Relaxed structures: WS2

In WS2, one W atom in 8 was replaced by Ru or Au. All runs used one cell of 24 atoms, in which the atoms and the lattice relaxed.

Ru substituting for W in WS2 (P63/mmc), 1 in 8, spin-polarized, relaxed in r2SCAN+D3(BJ) (VASP):
{"group": "P-6m2", "cell": {"a": 6.362, "c": 12.316}, "sites": [["Ru", "1a", 0, 0, 0], ["S", "2g", 0, 0, 0.3737], ["S", "2i", "2/3", "1/3", 0.1259], ["S", "6n", 0.0002, 0.5001, 0.3735], ["S", "6n", 0.1657, 0.3315, 0.1251], ["W", "1f", "2/3", "1/3", 0.5], ["W", "3j", 0.5003, 0.0007, 0], ["W", "3k", 0.1666, 0.3333, 0.5]]}

Ru substituting for W in WS2 (P63/mmc), 1 in 8, spin-polarized, relaxed in rev-vdW-DF2 (VASP) (doubtful):
{"group": "P-6m2", "cell": {"a": 6.351, "c": 12.317}, "sites": [["Ru", "1a", 0, 0, 0], ["S", "2g", 0, 0, 0.3722], ["S", "2i", "2/3", "1/3", 0.1276], ["S", "6n", 0.0002, 0.5001, 0.3719], ["S", "6n", 0.1659, 0.3318, 0.1269], ["W", "1f", "2/3", "1/3", 0.5], ["W", "3j", 0.5009, 0.0017, 0], ["W", "3k", 0.1666, 0.3333, 0.5]]}

Ru substituting for W in WS2 (P63/mmc), 1 in 8, spin-polarized, relaxed in vdW-DF-C09 (SIESTA) (doubtful):
{"group": "P-6m2", "cell": {"a": 6.309, "c": 12.088}, "sites": [["Ru", "1a", 0, 0, 0], ["S", "2g", 0, 0, 0.3691], ["S", "2i", "2/3", "1/3", 0.1304], ["S", "6n", 0.0002, 0.5001, 0.3689], ["S", "6n", 0.1673, 0.3345, 0.1309], ["W", "1f", "2/3", "1/3", 0.5], ["W", "3j", 0.5002, 0.0005, 0], ["W", "3k", 0.1667, 0.3334, 0.5]]}

Au substituting for W in WS2 (P63/mmc), 1 in 8, spin-polarized, relaxed in r2SCAN+D3(BJ) (VASP):
{"group": "Amm2", "cell": {"a": 12.333, "b": 6.448, "c": 11.159}, "sites": [["Au", "2a", 0, 0, 0.1184], ["S", "4c", 0.1233, 0, 0.8398], ["S", "4c", 0.1278, 0, 0.3338], ["S", "4c", 0.3748, 0, 0.1662], ["S", "4c", 0.375, 0, 0.6667], ["S", "8f", 0.129, 0.228, 0.5809], ["S", "8f", 0.3748, 0.2498, 0.4164], ["W", "2a", 0, 0, 0.6724], ["W", "2b", 0.5, 0, 0.333], ["W", "2b", 0.5, 0, 0.8334], ["W", "4d", 0, 0.234, 0.4158], ["W", "4e", 0.5, 0.25, 0.583]]}

Au substituting for W in WS2 (P63/mmc), 1 in 8, spin-polarized, relaxed in rev-vdW-DF2 (VASP) (doubtful):
{"group": "Amm2", "cell": {"a": 12.337, "b": 6.451, "c": 11.132}, "sites": [["Au", "2a", 0, 0, 0.1227], ["S", "4c", 0.1248, 0, 0.8387], ["S", "4c", 0.1292, 0, 0.3352], ["S", "4c", 0.3734, 0, 0.1661], ["S", "4c", 0.3737, 0, 0.6665], ["S", "8f", 0.1311, 0.2268, 0.5799], ["S", "8f", 0.3734, 0.2498, 0.4162], ["W", "2a", 0, 0, 0.6718], ["W", "2b", 0.5, 0, 0.333], ["W", "2b", 0.5, 0, 0.8334], ["W", "4d", 0, 0.2363, 0.4165], ["W", "4e", 0.5, 0.2499, 0.5829]]}

Au substituting for W in WS2 (P63/mmc), 1 in 8, spin-polarized, relaxed in vdW-DF-C09 (SIESTA) (doubtful):
{"group": "Amm2", "cell": {"a": 12.09, "b": 6.416, "c": 11.037}, "sites": [["Au", "2b", 0.5, 0, 0.63], ["S", "4c", 0.1294, 0, 0.1676], ["S", "4c", 0.1298, 0, 0.6668], ["S", "4c", 0.368, 0, 0.8345], ["S", "4c", 0.3722, 0, 0.3399], ["S", "8f", 0.1298, 0.2496, 0.917], ["S", "8f", 0.3642, 0.2236, 0.0798], ["W", "2a", 0, 0, 0.3345], ["W", "2a", 0, 0, 0.8338], ["W", "2b", 0.5, 0, 0.172], ["W", "4d", 0, 0.2498, 0.0838], ["W", "4e", 0.5, 0.2377, 0.9181]]}
